Trigonal Na2TaBiSe6 from first principles

Na2TaBiSe6 was modelled from Na2TaBiO6 (R3) by replacing O by Se.

VASP relaxed the cell in PBEsol, with PBE PAW potentials (Na_pv, Se, Ta_pv, Bi_d), a 520 eV cutoff, Gaussian smearing of 0.1 eV.

Computing times, on virtual CPUs of a shared AMD EPYC server
Method | k-points | One run
PBEsol (VASP) | 6×6×6 | 3.6 min on 2 CPUs
HSE06 (VASP) | 3×3×3 | 5.5 min on 16 CPUs
sX-LDA (VASP) | 3×3×3 | 13 min on 16 CPUs
One run is the wall time to compute the 10-atom cell from scratch, at fixed geometry with those k-points, plus any analysis of its bands, orbitals and charges, which differs between methods.

A machine-learned potential finds that this structure, once disturbed, distorts and gains at least 118 meV per atom. The density of states is a broadened average over interpolated bands, and can be 20% or more from the value at the Fermi level itself.

Trigonal, R-3 (No. 148, hexagonal axes), with a = 7.520 Å, c = 15.806 Å
Se 18f (0.0597, 0.3723, 0.0797)
Na 6c (0, 0, 0.2682)
Ta 3b (0, 0, 1/2)
Bi 3a (0, 0, 0)

Method | Formation energy (eV/atom) | Volume per atom (Å³) | Density of states at E_F (states/eV per atom)
PBEsol | −0.472 | 25.80 | 0.62

It has no band gap in PBEsol, and the states at the Fermi level are mainly Se p. r2SCAN in the program VASP has no result, as it relaxes the crystal to another structure. The machine-learned potential MACE-MPA-0 has no result, as it relaxes the crystal to another structure.